Trigonal Cu2NiMn3O8 from first principles

The starting structure is Materials Project mp-1221799.

VASP relaxed the atoms and the lattice in PBE+U, with PBE PAW potentials (O, Mn_pv, Ni_pv, Cu), a 520 eV cutoff, Gaussian smearing of 0.05 eV, U = 3.9 eV on Mn d, U = 6.2 eV on Ni d and 5×5×5 k-points along the computed cell's own vectors. r2SCAN was run once at that geometry, with no U, from the same starting spins. The spins are collinear and spin–orbit coupling is left out, so no moment has an orbital part. An atom's moment is the part within a sphere round it, so the atoms' moments needn't add up to the cell's. In a test, such moments on V to Ni lay typically 0.2 to 0.4 μB from measured ordered moments. In a test, a search of spin orders like the one below ended with antiparallel spins for three in four known antiferromagnets, and with parallel ones for seven in eight ferromagnets.

Computing times, on virtual CPUs of a shared Intel Xeon server
Method | k-points | Work | Runs | Total CPU time
PBE+U (VASP) | 5×5×5 | 1 cell of 14 atoms, relaxed | 10 | 3.9 h
r2SCAN (VASP) | 5×5×5 | 1 cell of 14 atoms, fixed geometry | 1 | 33 min
A total includes any relaxation, mostly from another method's geometry, and further runs for band edges, spin states, other properties or references, whose cells and meshes can differ.

In a metal, r2SCAN tends to overstate moments. The PBE+U formation energy is against the pure elements, each relaxed by the same method but with no U on Mn or Ni. It includes the fitted corrections of Wang et al. (2021) that the Materials Project uses: −0.687 eV for each O, −1.668 eV for each Mn and −2.541 eV for each Ni. In a test on known compounds, such values lay typically 0.05 eV per atom from measured enthalpies, and over 0.18 in one case of ten. It doesn't show whether the crystal is stable against other compounds.

The crystal is trigonal (R-3m). Its 14-atom cell in fractional coordinates:
a, b, c = 5.946, 5.946, 5.946 Å; α, β, γ = 60.2°, 60.2°, 60.2°
O 0.2583 0.2583 0.2583
O 0.2548 0.7109 0.2548
O 0.2548 0.2548 0.7109
O 0.7109 0.2548 0.2548
O 0.7417 0.7417 0.7417
O 0.7452 0.2891 0.7452
O 0.7452 0.7452 0.2891
O 0.2891 0.7452 0.7452
Mn 0.5 0 0.5
Mn 0.5 0.5 0
Mn 0 0.5 0.5
Ni 0.5 0.5 0.5
Cu 0.1223 0.1223 0.1223
Cu 0.8777 0.8777 0.8777

Spin moments in μB, in the same order of atoms:
PBE+U: −0.17 −0.09 −0.09 −0.09 −0.17 −0.09 −0.09 −0.09 3.61 3.61 3.61 1.77 −0.44 −0.44
r2SCAN: −0.08 0.01 0.01 0.01 −0.08 0.01 0.01 0.01 3.28 3.28 3.28 1.64 −0.31 −0.31

Property | Method and value
Net spin moment of the 14-atom cell | PBE+U gives 11.00 μB, r2SCAN gives 11.00 μB
Formation energy | PBE+U gives −1.561 eV/atom
Volume | PBE+U gives 10.67 Å³ per atom

In PBE+U the state given has antiparallel spins that don't cancel, and no gap or one of under 0.1 eV. Its spins started with sizes of 5 μB on Mn, 1 μB on Ni and 1 μB on Cu. The crystal was first relaxed from a start with parallel spins, and two other patterns of signs were then tried at that geometry. The first state is the one given. The nearest other had antiparallel spins that don't cancel, with a net moment of 0.94 μB for this cell, and lay 32 meV per atom of Cu, Mn or Ni above it. An order that wasn't tried may lie lower. The relaxation kept the symmetry of the atoms and their starting spins. Any distortions of under 0.02 Å were then averaged out.